Relaxed structures: NbZr3O8

Hydrostatic pressure was applied to NbZr3O8. The atoms and the lattice relaxed at each pressure.

NbZr3O8 (I4/mmm), at 1.5 GPa, relaxed in r2SCAN:
{"group": "I4/mmm", "cell": {"a": 5.054, "c": 10.102}, "sites": [["Nb", "2a", 0, 0, 0], ["O", "16m", 0.2478, 0.2478, 0.124], ["Zr", "2b", 0, 0, 0.5], ["Zr", "4d", 0, 0.5, 0.25]]}

NbZr3O8 (I4/mmm), at 1.5 GPa, relaxed in PBE:
{"group": "I4/mmm", "cell": {"a": 5.079, "c": 10.154}, "sites": [["Nb", "2a", 0, 0, 0], ["O", "16m", 0.2477, 0.2477, 0.124], ["Zr", "2b", 0, 0, 0.5], ["Zr", "4d", 0, 0.5, 0.25]]}

NbZr3O8 (I4/mmm), at 3 GPa, relaxed in r2SCAN:
{"group": "I4/mmm", "cell": {"a": 5.044, "c": 10.084}, "sites": [["Nb", "2a", 0, 0, 0], ["O", "16m", 0.2478, 0.2478, 0.124], ["Zr", "2b", 0, 0, 0.5], ["Zr", "4d", 0, 0.5, 0.25]]}

NbZr3O8 (I4/mmm), at 3 GPa, relaxed in PBE:
{"group": "I4/mmm", "cell": {"a": 5.069, "c": 10.134}, "sites": [["Nb", "2a", 0, 0, 0], ["O", "16m", 0.2477, 0.2477, 0.124], ["Zr", "2b", 0, 0, 0.5], ["Zr", "4d", 0, 0.5, 0.25]]}

NbZr3O8 (I4/mmm), at 4.5 GPa, relaxed in r2SCAN:
{"group": "I4/mmm", "cell": {"a": 5.035, "c": 10.065}, "sites": [["Nb", "2a", 0, 0, 0], ["O", "16m", 0.2478, 0.2478, 0.124], ["Zr", "2b", 0, 0, 0.5], ["Zr", "4d", 0, 0.5, 0.25]]}

NbZr3O8 (I4/mmm), at 4.5 GPa, relaxed in PBE:
{"group": "I4/mmm", "cell": {"a": 5.059, "c": 10.114}, "sites": [["Nb", "2a", 0, 0, 0], ["O", "16m", 0.2477, 0.2477, 0.124], ["Zr", "2b", 0, 0, 0.5], ["Zr", "4d", 0, 0.5, 0.25]]}

NbZr3O8 (I4/mmm), at 6 GPa, relaxed in r2SCAN:
{"group": "I4/mmm", "cell": {"a": 5.026, "c": 10.048}, "sites": [["Nb", "2a", 0, 0, 0], ["O", "16m", 0.2478, 0.2478, 0.124], ["Zr", "2b", 0, 0, 0.5], ["Zr", "4d", 0, 0.5, 0.25]]}

NbZr3O8 (I4/mmm), at 6 GPa, relaxed in PBE:
{"group": "I4/mmm", "cell": {"a": 5.05, "c": 10.095}, "sites": [["Nb", "2a", 0, 0, 0], ["O", "16m", 0.2477, 0.2477, 0.124], ["Zr", "2b", 0, 0, 0.5], ["Zr", "4d", 0, 0.5, 0.25]]}
